TiIn3N4 (Pm-3m)

This crystal was derived from ScN (Fm-3m) by replacing 75% of the Sc by Ga in an ordered pattern, then replacing Sc by Ti, then replacing Ga by In.

The geometry is from PBE (Quantum ESPRESSO, 50 Ry cutoff) under symmetry constraints. Values from the machine-learned potential SevenNet-l3i5 and PBEsol (VASP) follow a separate relaxation.

Computing times, on virtual CPUs of a shared server
Method | k-points | One run
PBE (Quantum ESPRESSO) | 10×10×10 | 2.1 min on 2 CPUs
PBEsol (VASP) | 10×10×10 | not given
SCAN (VASP) | 10×10×10 | not given
SevenNet-l3i5 | n/a | under 1 s on 1 CPU
One run is the wall time to compute the 8-atom cell from scratch, at fixed geometry with those k-points, plus any analysis of its bands, orbitals and charges, which differs between methods.

A machine-learned potential finds that this structure, once disturbed, distorts and gains at least 12 meV per atom. The density of states is a broadened average over interpolated bands, and can be 20% or more from the value at the Fermi level itself.

The crystal is cubic, Pm-3m (No. 221), with a = 4.621 Å. Its sites are N 3c (0, 1/2, 1/2), 1a (0, 0, 0); In 3d (0, 0, 1/2); Ti 1b (1/2, 1/2, 1/2).

At 0 K, SevenNet-l3i5 finds it unstable, with imaginary vibration at the zone centre (down to 227i cm⁻¹). In PBE it is unstable against its elements.

Property | PBE | SevenNet-l3i5 | PBEsol
Formation energy (eV/atom) | 0.027 | −0.023 | n/a
Volume per atom (Å³) | 12.33 | 12.09 | 11.95
Bulk modulus (GPa) | n/a | 194 | n/a
Density of states at E_F (states/eV per atom) | 0.42 | n/a | 0.39

It has no band gap in PBE, and the states at the Fermi level are mainly Ti d. The tight-binding model GFN1-xTB disagrees on the bulk modulus, giving 117 GPa.